Relaxed structures: MoNi

The outermost plane of Ni on both faces of a (110) film of MoNi was replaced by Co, Ag or Pt. The film has 12 atoms in its cell. They relaxed, at the in-plane lattice that an earlier step gave it.

A (110) film of MoNi, about 11 Å thick ({100} on the underlying cubic axes), relaxed in PBEsol (VASP):
12
Lattice="3.7488 0 0 0 3.6857 0 0 0 22.2169" pbc="T T F"
Mo 0 1.843 6.541
Ni 1.874 0 6.656
Mo 0 0 8.264
Ni 1.874 1.843 8.379
Ni 1.874 0 10.193
Mo 0 1.843 10.207
Mo 0 0 12.01
Ni 1.874 1.843 12.024
Ni 1.874 0 13.838
Mo 0 1.843 13.953
Ni 1.874 1.843 15.561
Mo 0 0 15.676

A (110) film of MoNi, about 11 Å thick ({100} on the underlying cubic axes), with Co for the outermost Ni, relaxed in PBEsol (VASP):
12
Lattice="3.7488 0 0 0 3.6857 0 0 0 22.1364" pbc="T T F"
Mo 0 1.843 6.495
Co 1.874 0 6.652
Mo 0 0 8.223
Ni 1.874 1.843 8.337
Ni 1.874 0 10.162
Mo 0 1.843 10.168
Mo 0 0 11.968
Ni 1.874 1.843 11.974
Ni 1.874 0 13.8
Mo 0 1.843 13.914
Co 1.874 1.843 15.485
Mo 0 0 15.641

A (110) film of MoNi, about 11 Å thick ({100} on the underlying cubic axes), with Ag for the outermost Ni, relaxed in PBEsol (VASP):
12
Lattice="3.7488 0 0 0 3.6857 0 0 0 22.1364" pbc="T T F"
Ag 1.874 0 5.867
Mo 0 1.843 6.545
Mo 0 0 8.192
Ni 1.874 1.843 8.409
Ni 1.874 0 10.131
Mo 0 1.843 10.168
Mo 0 0 11.968
Ni 1.874 1.843 12.005
Ni 1.874 0 13.727
Mo 0 1.843 13.945
Mo 0 0 15.591
Ag 1.874 1.843 16.269

A (110) film of MoNi, about 11 Å thick ({100} on the underlying cubic axes), with Pt for the outermost Ni, relaxed in PBEsol (VASP):
12
Lattice="3.7488 0 0 0 3.6857 0 0 0 22.1364" pbc="T T F"
Pt 1.874 0 6.425
Mo 0 1.843 6.42
Mo 0 0 8.249
Ni 1.874 1.843 8.344
Ni 1.874 0 10.161
Mo 0 1.843 10.164
Mo 0 0 11.972
Ni 1.874 1.843 11.976
Ni 1.874 0 13.793
Mo 0 1.843 13.888
Mo 0 0 15.716
Pt 1.874 1.843 15.712
